Relaxed structures: SrGdCuO4

In SrGdCuO4, every Sr atom was replaced by Ca or Ba. Each began in the structure of SrGdCuO4, and the atoms and the lattice relaxed within its symmetry.

SrGdCuO4 (I4mm), spin-polarized, unstable to distortion according to a learned potential, relaxed in PBEsol (VASP):
{"group": "I4mm", "cell": {"a": 3.763, "c": 12.162}, "sites": [["Cu", "2a", 0, 0, 0.0018], ["Gd", "2a", 0, 0, 0.3623], ["O", "2a", 0, 0, 0.178], ["O", "2a", 0, 0, 0.8365], ["O", "4b", 0, 0.5, 0.4898], ["Sr", "2a", 0, 0, 0.642]]}

CaGdCuO4 (I4mm), held on the lattice of SrGdCuO4, spin-polarized, relaxed in PBEsol (VASP):
{"group": "I4mm", "cell": {"a": 3.763, "c": 12.162}, "sites": [["Ca", "2a", 0, 0, 0.6415], ["Cu", "2a", 0, 0, 0.0031], ["Gd", "2a", 0, 0, 0.3611], ["O", "2a", 0, 0, 0.1764], ["O", "2a", 0, 0, 0.8313], ["O", "4b", 0, 0.5, 0.4933]]}
